Relaxed structures from a DFT study of Cu on B's site in BN (F-43m)

They can include metastable forms and reference structures, such as a clean host or a free molecule. Learned potentials proposed many of the starting structures, and made any amorphous part.

A periodic cell (B63CuN64, charge +2), relaxed in DD-RSH-CAM:
128
Lattice="-7.2194 0 7.2194 0 7.2194 7.2194 -7.2194 7.2194 0" pbc="T T T"
B -3.613 3.606 0.009
B -3.624 1.808 1.815
B -0.024 1.833 1.81
B -1.815 3.619 1.816
B -3.602 5.405 1.815
B -5.393 7.192 1.808
N -2.714 2.707 2.71
N -4.513 4.506 2.709
N -6.321 6.314 2.692
N -8.125 8.118 2.693
B -3.61 0.01 3.606
B -5.418 1.803 3.619
B -1.814 1.808 3.609
B -7.213 3.61 3.606
B -3.614 3.607 3.612
B -0.014 3.603 3.606
B -5.413 5.405 3.609
B -1.809 5.41 3.619
B -7.223 7.216 3.605
B -3.617 7.203 3.606
B -5.422 9.019 3.609
N -4.516 2.704 4.514
N -6.318 4.511 4.506
N -2.711 4.509 4.514
N -8.125 6.316 4.504
N -4.516 6.311 4.505
N -9.93 8.121 4.505
N -6.322 8.117 4.504
N -8.128 9.922 4.506
B -3.606 1.805 5.405
B -7.239 1.857 5.394
B -9.035 3.624 5.413
B -5.415 3.616 5.404
B -1.811 3.597 5.405
B -10.818 5.404 5.415
B -7.221 5.415 5.412
B -3.622 5.408 5.405
B -12.59 7.206 5.396
B -9.026 7.219 5.412
B -5.421 7.213 5.412
B -1.857 7.226 5.396
B -7.226 9.017 5.412
B -3.629 9.028 5.415
B -5.412 10.808 5.413
B -7.208 12.576 5.393
N -6.321 2.716 6.314
N -8.126 4.516 6.314
N -4.515 4.508 6.31
N -9.926 6.314 6.314
N -6.321 6.314 6.314
N -2.719 6.315 6.314
N -11.728 8.117 6.314
N -8.126 8.118 6.314
N -4.521 8.118 6.314
N -9.932 9.924 6.31
N -6.32 9.916 6.314
N -8.125 11.716 6.314
B -5.394 1.829 7.178
B -7.227 3.624 7.222
B -3.613 3.607 7.185
B -9.026 5.415 7.226
B -5.421 5.415 7.216
B -1.833 5.384 7.178
B -10.819 7.212 7.222
B -7.224 7.216 7.22
B -3.628 7.221 7.222
B -9.026 9.017 7.216
B -5.42 9.017 7.227
B -1.877 9.093 7.22
B -7.219 10.808 7.222
B -5.35 12.558 7.22
N -8.133 2.724 8.123
N -9.928 4.512 8.129
N -6.322 4.516 8.12
N -11.721 6.306 8.121
N -8.124 6.316 8.124
N -4.521 6.316 8.12
N -9.926 8.117 8.12
N -6.323 8.116 8.124
N -2.725 8.126 8.121
N -11.723 9.937 8.128
N -8.124 9.916 8.12
N -4.518 9.921 8.13
N -9.942 11.715 8.128
N -6.314 11.709 8.123
N -13.434 8.233 8.21
N -8.232 13.419 8.21
B -5.423 3.62 9.019
B -7.227 5.417 9.029
B -3.626 5.416 9.018
B -9.024 7.213 9.029
B -5.422 7.22 9.029
B -1.833 7.241 9.027
B -10.821 9.017 9.018
B -7.22 9.015 9.029
B -9.024 10.812 9.018
B -5.413 10.813 9.036
B -7.203 12.599 9.03
N -8.127 4.514 9.934
N -9.926 6.313 9.935
N -6.322 6.316 9.931
N -11.725 8.125 9.927
N -8.124 8.116 9.932
N -4.52 8.12 9.935
N -13.536 9.935 9.927
N -9.93 9.922 9.921
N -6.32 9.918 9.935
N -11.736 11.73 9.921
N -8.13 11.716 9.927
N -9.94 13.527 9.927
B -5.418 5.409 10.819
B -7.223 7.216 10.836
B -9.029 9.023 10.819
B -10.833 10.826 10.822
B -9.025 12.633 10.828
N -9.95 8.131 11.714
N -11.738 9.92 11.721
N -8.134 9.948 11.711
N -13.531 11.704 11.712
N -9.928 11.732 11.722
N -11.716 13.522 11.715
N -8.116 6.322 11.756
N -6.331 8.111 11.757
N -8.309 8.315 13.464
N -9.968 9.963 13.534
N -11.697 11.688 13.534
N -13.357 13.336 13.464
Cu -7.223 7.216 14.253

A periodic cell (B63CuN64, charge +1, net moment 3 μB), relaxed in DD-RSH-CAM:
128
Lattice="-7.2194 0 7.2194 0 7.2194 7.2194 -7.2194 7.2194 0" pbc="T T T"
B -3.61 3.609 0
Cu -7.219 7.219 0.016
B -1.845 0.003 1.842
B -3.615 1.81 1.809
B -0.002 1.845 1.842
B -5.409 3.604 1.809
B -1.81 3.615 1.809
B -3.604 5.408 1.809
B -5.375 7.215 1.842
N -2.707 2.707 2.706
N -4.512 4.511 2.706
N -6.318 6.316 2.707
N -8.121 8.121 2.706
B -3.613 0.006 3.613
B -5.411 1.808 3.605
B -1.809 1.809 3.615
B -7.214 3.605 3.613
B -3.609 3.609 3.609
B -0.004 3.613 3.613
B -9.027 5.41 3.62
B -5.41 5.409 3.615
B -1.808 5.41 3.605
B -7.219 7.219 3.616
B -3.606 7.213 3.613
B -5.412 9.027 3.62
N -4.511 2.708 4.509
N -6.316 4.512 4.51
N -2.708 4.511 4.509
N -8.122 6.316 4.51
N -4.512 6.316 4.511
N -9.926 8.122 4.511
N -6.316 8.122 4.51
N -8.123 9.925 4.511
B -3.605 1.809 5.409
B -9.027 3.617 5.414
B -5.41 3.614 5.409
B -1.809 3.604 5.409
B -10.821 5.411 5.414
B -7.218 5.415 5.416
B -3.615 5.409 5.409
B -9.023 7.22 5.416
B -5.416 7.217 5.416
B -7.22 9.022 5.416
B -3.617 9.027 5.414
B -5.411 10.82 5.414
N -6.316 2.71 6.315
N -8.121 4.512 6.315
N -4.513 4.512 6.313
N -9.926 6.317 6.315
N -6.317 6.316 6.316
N -2.71 6.316 6.314
N -11.728 8.122 6.315
N -8.122 8.121 6.315
N -4.513 8.12 6.315
N -9.925 9.925 6.313
N -6.317 9.925 6.315
N -8.123 11.728 6.314
B -5.377 1.842 7.211
B -7.219 3.615 7.22
B -3.61 3.609 7.208
B -9.023 5.415 7.221
B -5.416 5.415 7.219
B -1.843 5.376 7.211
B -10.823 7.219 7.219
B -7.22 7.219 7.22
B -3.616 7.218 7.22
B -9.022 9.022 7.219
B -5.415 9.022 7.22
B -7.22 10.823 7.219
N -8.121 2.71 8.12
N -9.926 4.512 8.119
N -6.316 4.512 8.121
N -11.728 6.316 8.12
N -8.121 6.316 8.12
N -4.513 6.316 8.121
N -9.926 8.122 8.121
N -6.317 8.121 8.12
N -2.71 8.121 8.12
N -11.712 9.946 8.125
N -8.122 9.926 8.121
N -4.513 9.925 8.12
N -9.946 11.711 8.125
N -6.317 11.727 8.12
N -13.388 8.268 8.263
N -8.27 13.389 8.263
B -5.412 3.621 9.029
B -7.221 5.416 9.024
B -3.621 5.412 9.028
B -9.022 7.218 9.023
B -5.416 7.22 9.024
B -10.818 9.026 9.029
B -7.218 9.021 9.023
B -9.026 10.817 9.029
B -7.218 12.593 9.061
N -8.122 4.512 9.924
N -9.926 6.315 9.924
N -6.317 6.316 9.924
N -11.711 8.124 9.945
N -8.122 8.121 9.924
N -4.513 8.123 9.924
N -13.534 9.947 9.945
N -9.925 9.925 9.927
N -6.316 9.925 9.924
N -11.732 11.732 9.926
N -8.123 11.71 9.945
N -9.947 13.533 9.945
B -5.413 5.412 10.822
B -7.219 7.219 10.824
B -9.025 9.025 10.822
B -10.829 10.829 10.831
N -8.122 6.315 11.726
N -9.942 8.123 11.715
N -6.316 8.122 11.726
N -11.732 9.925 11.731
N -8.124 9.941 11.715
N -13.534 11.716 11.715
N -9.926 11.732 11.731
N -11.716 13.533 11.715
B -7.218 5.383 12.601
B -9.055 7.219 12.601
B -5.383 7.219 12.601
B -7.221 9.055 12.601
N -8.243 8.241 13.412
N -13.415 13.416 13.412
N -9.942 9.942 13.536
N -11.716 11.716 13.536
B -9.057 9.057 14.433
B -12.601 12.6 14.434

A periodic cell (B63CuN64, net moment 2 μB), relaxed in DD-RSH-CAM:
128
Lattice="-7.2194 0 7.2194 0 7.2194 7.2194 -7.2194 7.2194 0" pbc="T T T"
B -3.615 1.806 1.81
B -5.413 3.604 1.811
B -1.806 3.614 1.811
B -3.604 5.413 1.81
N -2.708 2.707 2.71
N -4.511 4.511 2.709
N -6.317 6.316 2.707
N -8.122 8.121 2.707
B -5.418 1.801 3.618
B -1.806 1.806 3.613
B -3.61 3.609 3.614
B -9.026 5.412 3.613
B -5.413 5.412 3.614
B -1.801 5.417 3.618
B -7.219 7.219 3.61
B -3.612 7.222 3.61
B -5.413 9.025 3.614
N -4.513 2.705 4.515
N -6.317 4.512 4.512
N -2.706 4.513 4.515
N -8.122 6.317 4.51
N -4.513 6.317 4.512
N -9.926 8.121 4.512
N -6.317 8.121 4.511
N -8.121 9.925 4.512
B -9.032 3.62 5.412
B -5.415 3.61 5.415
B -10.819 5.406 5.412
B -7.22 5.415 5.416
B -3.611 5.415 5.416
B -9.023 7.219 5.416
B -5.415 7.219 5.416
B -10.828 9.022 5.416
B -7.219 9.023 5.416
B -3.62 9.032 5.412
B -9.023 10.827 5.415
B -5.406 10.817 5.411
N -6.322 2.712 6.319
N -8.123 4.515 6.316
N -4.513 4.513 6.316
N -9.924 6.315 6.316
N -6.318 6.317 6.317
N -2.711 6.322 6.319
N -11.728 8.115 6.319
N -8.121 8.121 6.317
N -4.515 8.122 6.316
N -9.925 9.925 6.316
N -6.316 9.923 6.316
N -8.116 11.726 6.319
B -7.223 3.614 7.224
B -3.61 3.609 7.217
B -9.024 5.414 7.223
B -5.415 5.416 7.221
B -10.825 7.215 7.224
B -7.219 7.219 7.222
B -3.614 7.222 7.223
B -12.611 9.048 7.224
B -9.023 9.022 7.221
B -5.414 9.023 7.223
B -7.216 10.823 7.224
B -9.047 12.609 7.224
N -8.125 2.716 8.122
N -9.925 4.512 8.125
N -6.317 4.515 8.122
N -11.723 6.313 8.122
N -8.121 6.317 8.122
N -4.515 6.317 8.123
N -9.924 8.12 8.123
N -6.318 8.121 8.122
N -2.716 8.124 8.122
N -11.717 9.941 8.122
N -8.121 9.922 8.123
N -4.513 9.925 8.124
N -9.941 11.715 8.122
N -6.313 11.721 8.122
N -13.428 8.231 8.236
N -8.229 13.426 8.236
B -5.414 3.616 9.027
B -7.221 5.416 9.029
B -3.616 5.413 9.027
B -12.607 7.224 9.048
B -9.022 7.217 9.028
B -5.416 7.22 9.028
B -10.823 9.025 9.026
B -7.218 9.022 9.029
B -14.433 9.051 9.048
B -9.025 10.821 9.027
B -7.225 12.606 9.048
B -9.051 14.433 9.048
N -8.122 4.515 9.931
N -9.924 6.317 9.931
N -6.316 6.316 9.927
N -11.716 8.122 9.938
N -8.122 8.121 9.927
N -4.515 8.121 9.931
N -13.536 9.942 9.938
N -9.928 9.927 9.921
N -6.317 9.923 9.931
N -11.73 11.73 9.921
N -8.122 11.715 9.938
N -9.941 13.535 9.938
B -7.219 7.219 10.835
B -9.029 9.03 10.822
B -14.435 10.827 10.829
B -10.829 10.829 10.826
B -7.223 10.83 10.829
B -12.629 12.628 10.822
B -10.827 14.435 10.829
N -8.114 6.324 11.742
N -9.951 8.128 11.707
N -6.324 8.114 11.743
N -11.732 9.924 11.725
N -8.128 9.952 11.707
N -13.53 11.705 11.708
N -9.925 11.733 11.725
N -11.706 13.529 11.707
B -9.061 7.252 12.613
B -7.253 9.062 12.614
B -14.406 12.596 12.613
B -12.597 14.405 12.613
N -8.286 8.288 13.427
N -13.373 13.369 13.427
N -9.958 9.958 13.534
N -11.7 11.699 13.534
Cu -7.219 7.219 14.358
B -9.07 9.071 14.421
B -10.829 10.828 14.435
B -12.588 12.586 14.421

A periodic cell (B63CuN64, charge -1, net moment 1 μB), relaxed in DD-RSH-CAM:
128
Lattice="-7.2194 0 7.2194 0 7.2194 7.2194 -7.2194 7.2194 0" pbc="T T T"
N -2.707 2.706 2.706
N -4.512 4.512 2.706
N -6.317 6.317 2.717
N -8.121 8.12 2.717
B -3.61 3.609 3.611
B -9.027 5.41 3.617
B -5.416 5.416 3.612
B -7.219 7.219 3.611
B -9.023 9.022 3.612
B -5.411 9.027 3.617
N -4.513 2.706 4.512
N -6.315 4.512 4.515
N -2.706 4.512 4.512
N -8.122 6.316 4.515
N -4.511 6.315 4.515
N -9.927 8.122 4.515
N -6.317 8.121 4.515
N -8.124 9.925 4.515
B -5.418 3.605 5.42
B -7.22 5.412 5.416
B -3.602 5.419 5.421
B -9.027 7.218 5.416
B -5.412 7.22 5.416
B -10.836 9.019 5.421
B -7.219 9.025 5.416
B -9.021 10.833 5.42
B -5.409 10.821 5.411
N -6.323 2.709 6.32
N -8.122 4.514 6.316
N -4.513 4.514 6.315
N -9.926 6.317 6.317
N -6.317 6.317 6.317
N -2.703 6.323 6.321
N -11.735 8.114 6.321
N -8.122 8.121 6.317
N -4.513 8.121 6.317
N -9.926 9.924 6.315
N -6.317 9.923 6.316
N -8.116 11.729 6.32
B -7.221 3.605 7.222
B -9.027 5.413 7.22
B -5.413 5.414 7.221
B -10.837 7.217 7.222
B -7.219 7.219 7.221
B -3.601 7.221 7.222
B -9.026 9.024 7.221
B -5.412 9.025 7.22
B -10.829 10.828 7.224
B -7.218 10.832 7.222
B -12.623 9.04 7.253
B -9.035 12.617 7.253
N -8.12 2.711 8.118
N -9.927 4.513 8.121
N -6.317 4.514 8.121
N -11.733 6.319 8.117
N -8.122 6.317 8.12
N -4.513 6.317 8.121
N -9.926 8.121 8.121
N -6.317 8.121 8.12
N -2.705 8.118 8.117
N -11.712 9.946 8.124
N -8.122 9.923 8.121
N -4.511 9.925 8.121
N -9.946 11.711 8.124
N -6.319 11.727 8.118
N -13.419 8.25 8.274
N -8.239 13.407 8.274
B -9.022 3.607 9.02
B -10.834 5.417 9.02
B -7.22 5.413 9.026
B -9.026 7.218 9.026
B -5.412 7.219 9.025
B -10.826 9.024 9.03
B -7.218 9.025 9.026
B -3.605 9.021 9.02
B -12.633 10.833 9.031
B -9.025 10.823 9.031
B -5.416 10.831 9.02
B -10.832 12.632 9.03
B -12.618 7.246 9.051
B -14.414 9.046 9.053
B -7.244 12.611 9.053
B -9.04 14.411 9.051
N -8.125 4.512 9.923
N -9.927 6.314 9.923
N -6.316 6.316 9.92
N -8.122 8.122 9.921
N -4.511 8.123 9.923
N -9.928 9.927 9.923
N -6.314 9.925 9.923
N -11.729 11.73 9.923
N -11.709 8.121 9.95
N -13.537 9.951 9.952
N -8.121 11.706 9.953
N -9.949 13.536 9.951
B -9.021 5.418 10.832
B -10.829 7.224 10.83
B -7.219 7.219 10.831
B -9.028 9.029 10.821
B -5.418 9.019 10.831
B -14.434 10.829 10.83
B -10.829 10.829 10.829
B -7.224 10.828 10.83
B -12.629 12.628 10.821
B -10.829 14.433 10.83
N -8.119 6.32 11.723
N -9.952 8.124 11.703
N -6.32 8.118 11.723
N -11.731 9.926 11.728
N -8.125 9.955 11.701
N -13.533 11.702 11.701
N -9.927 11.732 11.728
N -11.706 13.532 11.703
B -9.041 7.256 12.609
B -10.834 9.029 12.631
B -7.255 9.047 12.607
B -9.029 10.836 12.63
B -14.403 12.61 12.607
B -10.824 12.628 12.631
B -12.617 14.401 12.609
N -8.265 8.276 13.383
N -13.393 13.381 13.383
N -9.952 9.953 13.532
N -11.706 11.704 13.533
Cu -7.219 7.219 14.427
B -9.041 9.045 14.402
B -10.829 10.828 14.431
B -12.617 12.612 14.402

A periodic cell (B63CuN64, charge -2), relaxed in DD-RSH-CAM:
128
Lattice="-7.2194 0 7.2194 0 7.2194 7.2194 -7.2194 7.2194 0" pbc="T T T"
N -2.706 2.705 2.704
N -4.514 4.513 2.705
N -6.321 6.321 2.71
N -8.118 8.117 2.71
B -3.609 3.609 3.61
B -5.421 5.421 3.606
B -7.219 7.219 3.603
B -9.017 9.017 3.606
N -4.514 2.705 4.512
N -6.318 4.513 4.512
N -2.706 4.512 4.513
N -8.123 6.314 4.513
N -4.513 6.317 4.512
N -9.926 8.12 4.512
N -6.315 8.124 4.513
N -8.121 9.925 4.511
B -5.421 3.605 5.422
B -7.221 5.412 5.414
B -3.605 5.421 5.421
B -9.026 7.217 5.413
B -5.413 7.221 5.414
B -10.833 9.017 5.422
B -7.218 9.026 5.414
B -9.017 10.833 5.422
N -6.32 2.711 6.319
N -8.124 4.513 6.314
N -4.513 4.513 6.317
N -9.925 6.315 6.314
N -6.317 6.316 6.317
N -2.711 6.319 6.319
N -11.727 8.118 6.319
N -8.122 8.12 6.317
N -4.514 8.123 6.314
N -9.926 9.926 6.317
N -6.314 9.924 6.314
N -8.118 11.727 6.32
B -7.219 3.6 7.22
B -9.026 5.412 7.218
B -5.412 5.412 7.223
B -10.838 7.219 7.22
B -7.219 7.219 7.22
B -3.601 7.219 7.22
B -9.026 9.026 7.222
B -5.413 9.025 7.219
B -10.829 10.828 7.232
B -7.22 10.836 7.22
B -12.626 9.031 7.26
B -9.032 12.626 7.26
N -8.118 2.711 8.117
N -9.925 4.512 8.119
N -6.315 4.513 8.123
N -11.727 6.321 8.117
N -8.121 6.317 8.121
N -4.513 6.315 8.122
N -9.925 8.123 8.123
N -6.317 8.12 8.12
N -2.711 8.117 8.117
N -8.123 9.924 8.123
N -4.513 9.925 8.12
N -11.705 9.952 8.122
N -9.953 11.705 8.122
N -6.322 11.727 8.116
N -13.384 8.274 8.275
N -8.274 13.382 8.275
B -9.017 3.605 9.019
B -10.833 5.42 9.018
B -7.217 5.412 9.027
B -9.026 7.221 9.028
B -5.412 7.216 9.027
B -12.628 7.258 9.031
B -14.4 9.029 9.031
B -10.828 9.03 9.032
B -7.221 9.026 9.027
B -3.606 9.017 9.018
B -12.628 10.829 9.032
B -9.03 10.828 9.032
B -5.421 10.833 9.018
B -10.83 12.627 9.032
B -7.258 12.628 9.031
B -9.03 14.4 9.031
N -8.121 4.513 9.925
N -9.926 6.317 9.924
N -6.315 6.315 9.924
N -8.123 8.123 9.924
N -4.513 8.12 9.925
N -9.927 9.927 9.927
N -6.318 9.926 9.925
N -11.731 11.73 9.927
N -11.704 8.121 9.952
N -13.536 9.953 9.952
N -8.123 11.705 9.953
N -9.952 13.535 9.952
B -9.018 5.42 10.834
B -10.829 7.231 10.83
B -7.219 7.219 10.839
B -12.627 9.03 10.83
B -9.031 9.03 10.83
B -5.421 9.017 10.834
B -14.426 10.828 10.83
B -10.829 10.828 10.831
B -7.232 10.83 10.83
B -12.627 12.627 10.83
B -9.031 12.627 10.831
B -10.828 14.425 10.83
N -8.118 6.32 11.726
N -9.953 8.121 11.704
N -6.32 8.118 11.727
N -11.731 9.926 11.731
N -8.122 9.953 11.703
N -13.536 11.704 11.703
N -9.927 11.73 11.731
N -11.705 13.536 11.704
B -9.031 7.258 12.628
B -10.829 9.031 12.629
B -7.259 9.031 12.629
B -12.627 10.829 12.629
B -9.031 10.828 12.629
B -14.4 12.626 12.628
B -10.828 12.627 12.629
B -12.627 14.399 12.629
N -8.277 8.276 13.381
N -13.382 13.379 13.382
N -9.954 9.953 13.536
N -11.704 11.704 13.535
Cu -7.219 7.219 14.431
B -9.029 9.029 14.401
B -10.829 10.829 14.427
B -12.628 12.628 14.401
